Relaxed structures: NbTi3Si4

In NbTi3Si4, every Ti atom was replaced by V, Zr or Ta. Each began in the structure of NbTi3Si4, and the atoms and the lattice relaxed within its symmetry.

NbV3Si4 (Pmmm), unstable to distortion according to a learned potential, relaxed in PBEsol (VASP):
{"group": "Pmmm", "cell": {"a": 3.347, "b": 3.736, "c": 8.539}, "sites": [["Nb", "1a", 0, 0, 0], ["Si", "1f", 0.5, 0.5, 0], ["Si", "1h", 0.5, 0.5, 0.5], ["Si", "2r", 0, 0.5, 0.2576], ["V", "1c", 0, 0, 0.5], ["V", "2s", 0.5, 0, 0.2639]]}

NbZr3Si4 (Pmmm), unstable to distortion according to a learned potential, relaxed in r2SCAN (our DFT code):
{"group": "Pmmm", "cell": {"a": 3.701, "b": 3.801, "c": 10.182}, "sites": [["Nb", "1c", 0, 0, 0.5], ["Si", "1f", 0.5, 0.5, 0], ["Si", "1h", 0.5, 0.5, 0.5], ["Si", "2s", 0.5, 0, 0.299], ["Zr", "1a", 0, 0, 0], ["Zr", "2r", 0, 0.5, 0.2463]]}

NbZr3Si4 (Pmmm), unstable to distortion according to a learned potential, relaxed in PBEsol (VASP):
{"group": "Pmmm", "cell": {"a": 3.685, "b": 3.798, "c": 9.915}, "sites": [["Nb", "1c", 0, 0, 0.5], ["Si", "1f", 0.5, 0.5, 0], ["Si", "1h", 0.5, 0.5, 0.5], ["Si", "2s", 0.5, 0, 0.2922], ["Zr", "1a", 0, 0, 0], ["Zr", "2r", 0, 0.5, 0.2448]]}

NbTa3Si4 (Pmmm), unstable to distortion according to a learned potential, relaxed in r2SCAN (our DFT code):
{"group": "Pmmm", "cell": {"a": 3.556, "b": 3.724, "c": 9.479}, "sites": [["Nb", "1a", 0, 0, 0], ["Si", "1f", 0.5, 0.5, 0], ["Si", "1h", 0.5, 0.5, 0.5], ["Si", "2r", 0, 0.5, 0.223], ["Ta", "1c", 0, 0, 0.5], ["Ta", "2s", 0.5, 0, 0.2597]]}

NbTa3Si4 (Pmmm), unstable to distortion according to a learned potential, relaxed in PBEsol (VASP):
{"group": "Pmmm", "cell": {"a": 3.544, "b": 3.731, "c": 9.349}, "sites": [["Nb", "1a", 0, 0, 0], ["Si", "1f", 0.5, 0.5, 0], ["Si", "1h", 0.5, 0.5, 0.5], ["Si", "2r", 0, 0.5, 0.2292], ["Ta", "1c", 0, 0, 0.5], ["Ta", "2s", 0.5, 0, 0.2583]]}

NbZr3Si4 (Pmmm), held on the lattice of NbTi3Si4, relaxed in r2SCAN (our DFT code):
{"group": "Pmmm", "cell": {"a": 3.581, "b": 3.795, "c": 8.681}, "sites": [["Nb", "1a", 0, 0, 0], ["Si", "1f", 0.5, 0.5, 0], ["Si", "1h", 0.5, 0.5, 0.5], ["Si", "2r", 0, 0.5, 0.2426], ["Zr", "1c", 0, 0, 0.5], ["Zr", "2s", 0.5, 0, 0.2469]]}

NbZr3Si4 (Pmmm), held on the lattice of NbTi3Si4, relaxed in PBEsol (VASP):
{"group": "Pmmm", "cell": {"a": 3.553, "b": 3.788, "c": 8.604}, "sites": [["Nb", "1a", 0, 0, 0], ["Si", "1f", 0.5, 0.5, 0], ["Si", "1h", 0.5, 0.5, 0.5], ["Si", "2r", 0, 0.5, 0.2437], ["Zr", "1c", 0, 0, 0.5], ["Zr", "2s", 0.5, 0, 0.2471]]}
